Relaxed structures: Hf2PdGe2

Films of Hf2PdGe2 with (100) faces were cut to different thicknesses. Each has the bulk's composition, and bare surfaces. Indices refer to the conventional cell of the ordered crystal (P4/mbm). The in-plane lattice was held at the bulk's, and all atoms relaxed.

Hf2PdGe2 (P4/mbm), relaxed in PBEsol:
{"group": "P4/mbm", "cell": {"a": 6.545, "c": 3.985}, "sites": [["Ge", "4h", 0.1327, 0.3673, 0.5], ["Hf", "4g", 0.1729, 0.6729, 0], ["Pd", "2b", 0, 0, 0.5]]}

Hf2PdGe2 (P4/mbm), relaxed in r2SCAN+SOC:
{"group": "P4/mbm", "cell": {"a": 6.594, "c": 3.993}, "sites": [["Ge", "4h", 0.1318, 0.3682, 0.5], ["Hf", "4g", 0.1735, 0.6735, 0], ["Pd", "2b", 0, 0, 0.5]]}

The (100) surface of Hf2PdGe2 (P4/mbm), 6.5 Å film, relaxed in r2SCAN:
10
Lattice="6.5977 0 0 0 3.996 0 0 0 18.5349" pbc="T T F"
Ge 2.483 1.998 6.508
Hf 4.596 0 6.721
Pd 6.533 1.998 7.725
Ge 4.126 1.998 8.494
Hf 2.054 0 8.584
Hf 5.353 0 9.951
Ge 0.828 1.998 10.041
Pd 3.234 1.998 10.81
Hf 1.297 0 11.814
Ge 5.782 1.998 12.027

The (100) surface of Hf2PdGe2 (P4/mbm), 6.5 Å film, relaxed in PBEsol:
10
Lattice="6.5447 0 0 0 3.9854 0 0 0 18.5349" pbc="T T F"
Ge 2.433 1.993 6.526
Hf 4.581 0 6.743
Pd 6.484 1.993 7.723
Ge 4.086 1.993 8.503
Hf 2.05 0 8.601
Hf 5.322 0 9.934
Ge 0.814 1.993 10.032
Pd 3.212 1.993 10.812
Hf 1.308 0 11.792
Ge 5.705 1.993 12.009

The (100) surface of Hf2PdGe2 (P4/mbm), 9.8 Å film, relaxed in r2SCAN:
15
Lattice="6.5977 0 0 0 3.996 0 0 0 21.8073" pbc="T T F"
Ge 2.513 1.998 6.506
Hf 4.62 0 6.708
Pd 6.546 1.998 7.711
Ge 4.099 1.998 8.503
Hf 2.082 0 8.571
Hf 5.425 0 9.783
Ge 0.9 1.998 10.047
Pd 3.299 1.998 10.904
Ge 5.698 1.998 11.76
Hf 1.172 0 12.025
Hf 4.515 0 13.237
Ge 2.499 1.998 13.305
Pd 0.051 1.998 14.096
Hf 1.978 0 15.099
Ge 4.084 1.998 15.301

The (100) surface of Hf2PdGe2 (P4/mbm), 9.8 Å film, relaxed in PBEsol:
15
Lattice="6.5447 0 0 0 3.9854 0 0 0 21.8073" pbc="T T F"
Ge 2.473 1.993 6.537
Hf 4.62 0 6.742
Pd 6.512 1.993 7.721
Ge 4.075 1.993 8.52
Hf 2.092 0 8.609
Hf 5.389 0 9.797
Ge 0.894 1.993 10.046
Pd 3.272 1.993 10.904
Ge 5.651 1.993 11.761
Hf 1.156 0 12.011
Hf 4.453 0 13.198
Ge 2.47 1.993 13.288
Pd 0.033 1.993 14.086
Hf 1.925 0 15.065
Ge 4.072 1.993 15.271

The (100) surface of Hf2PdGe2 (P4/mbm), 13.1 Å film, relaxed in r2SCAN:
20
Lattice="6.5977 0 0 0 3.996 0 0 0 25.0796" pbc="T T F"
Ge 2.498 1.998 6.495
Hf 4.595 0 6.677
Pd 6.566 1.998 7.69
Ge 4.119 1.998 8.471
Hf 2.091 0 8.575
Hf 5.418 0 9.764
Ge 0.876 1.998 10.042
Pd 3.284 1.998 10.857
Ge 5.703 1.998 11.768
Hf 1.136 0 12.027
Hf 4.435 0 13.052
Ge 2.404 1.998 13.311
Pd 6.583 1.998 14.223
Ge 4.175 1.998 15.038
Hf 2.12 0 15.316
Hf 5.389 0 16.504
Ge 0.82 1.998 16.609
Pd 3.267 1.998 17.389
Hf 1.296 0 18.403
Ge 5.797 1.998 18.585

The (100) surface of Hf2PdGe2 (P4/mbm), 13.1 Å film, relaxed in PBEsol:
20
Lattice="6.5447 0 0 0 3.9854 0 0 0 25.0796" pbc="T T F"
Ge 2.453 1.993 6.534
Hf 4.59 0 6.723
Pd 6.515 1.993 7.716
Ge 4.081 1.993 8.502
Hf 2.089 0 8.618
Hf 5.373 0 9.79
Ge 0.87 1.993 10.051
Pd 3.257 1.993 10.876
Ge 5.651 1.993 11.779
Hf 1.118 0 12.025
Hf 4.391 0 13.054
Ge 2.378 1.993 13.3
Pd 6.529 1.993 14.204
Ge 4.142 1.993 15.029
Hf 2.101 0 15.289
Hf 5.361 0 16.462
Ge 0.809 1.993 16.577
Pd 3.243 1.993 17.363
Hf 1.317 0 18.356
Ge 5.725 1.993 18.546

The (100) surface of Hf2PdGe2 (P4/mbm), 13.1 Å film, relaxed in r2SCAN+SOC:
20
Lattice="6.5942 0 0 0 3.9933 0 0 0 25.0796" pbc="T T F"
Ge 2.495 1.997 6.497
Hf 4.595 0 6.68
Pd 6.56 1.997 7.69
Ge 4.115 1.997 8.473
Hf 2.091 0 8.579
Hf 5.417 0 9.765
Ge 0.876 1.997 10.041
Pd 3.283 1.997 10.859
Ge 5.701 1.997 11.768
Hf 1.135 0 12.027
Hf 4.432 0 13.053
Ge 2.404 1.997 13.311
Pd 6.58 1.997 14.221
Ge 4.173 1.997 15.039
Hf 2.12 0 15.314
Hf 5.388 0 16.501
Ge 0.817 1.997 16.606
Pd 3.263 1.997 17.39
Hf 1.298 0 18.4
Ge 5.793 1.997 18.583
